Crystal record: Rh2PdSn (I4/mmm)

The starting structure is a calculated one from the Alexandria database (agm003635270).

How was it computed?
The geometry is from r2SCAN (our DFT code, 500 eV cutoff) under symmetry constraints. Values from PBEsol (our DFT code) follow a separate relaxation.

Computing times, on virtual CPUs of a shared AMD EPYC server
Method | k-points | One run
r2SCAN (our DFT code) | 14×14×14 | 71 s on 1 CPU
PBEsol (our DFT code) | 14×14×14 | 46 s on 1 CPU
OFR2 (VASP) | 14×14×14 | not given
r2SCAN+D3(BJ) (our DFT code) | 14×14×14 | 40 s on 1 CPU
HSE06 (our DFT code) | 11×11×11 | 34 s on 8 CPUs
RPA@r2SCAN (VASP) | n/a | not given
One run is the wall time to compute the 4-atom cell from scratch, at fixed geometry with those k-points, plus any analysis of its bands, orbitals and charges, which differs between methods. The RPA's time for a cell covers about twenty starts of its program, on the primitive cell and several k-meshes, which count as one run.

The plasma energy is the unscreened one, from the bands' slopes on the Fermi surface, which was sampled on a fine grid of its own, and not on the k-mesh. It is not the plasmon's energy, which is shifted by transitions between bands. Among metals that have been measured, Drude fits to optical data mostly come within 10% of such values for simple and noble metals. They are up to about 40% lower for transition metals and their compounds, and lower still for strongly correlated ones. The mean over directions is a root mean square. The resistivity is only the part that phonons cause in a perfect, ordered crystal, by the Boltzmann equation with harmonic phonons and no thermal expansion. In tests, half of 74 compounds measured 1.1 to 2 times r2SCAN's value, or 1.2 to 2.1 times PBEsol's, in part from their defects. A quarter measured more, carbides often several times as much, and a few about a third less than was computed. The mean over directions is the inverse of the mean conductivity, and is near a polycrystal's value.

Where are the atoms?
The crystal is tetragonal (I4/mmm). Its primitive cell in extended XYZ format, in Å:
4
Lattice="-2.0538 2.0538 3.653 2.0538 -2.0538 3.653 2.0538 2.0538 -3.653" pbc="T T T"
Rh 0 2.054 1.826
Rh 2.054 0 1.826
Pd 0 0 0
Sn 0 0 3.653

What does the calculation predict?
Method | Formation energy (eV/atom) | Volume per atom (Å³) | Resistivity from phonons at 300 K (mean over directions), in μΩ cm | Drude plasma energy (mean over directions), in eV
r2SCAN | −0.293 | 15.41 | 28.0 | 4.87
PBEsol | −0.306 | 15.15 | 26.8 | 4.74

It has no band gap in r2SCAN, and the states at the Fermi level are mainly Rh d and Pd d. It has none in HSE06 either.

What is known of its stability?
At 0 K, r2SCAN finds no imaginary vibration in a supercell of 500 atoms. The RPA's numerical error is about 5 meV per atom in a crystal with a clear gap and 15 in one without, or at times three times that, so it doesn't resolve smaller differences. In RPA@r2SCAN (VASP), at the r2SCAN geometry, this crystal's formation energy from the elements is −0.330 eV/atom.